Relaxed structures: ZrO2

In ZrO2, every Zr atom was replaced by Ti, Sn or Hf. Each began in the structure of ZrO2, and the atoms and the lattice relaxed within its symmetry.

TiO2 (Fm-3m), held on the lattice of ZrO2, relaxed in PBE (VASP):
{"group": "Fm-3m", "cell": {"a": 5.118}, "sites": [["O", "8c", 0.25, 0.25, 0.25], ["Ti", "4a", 0, 0, 0]]}
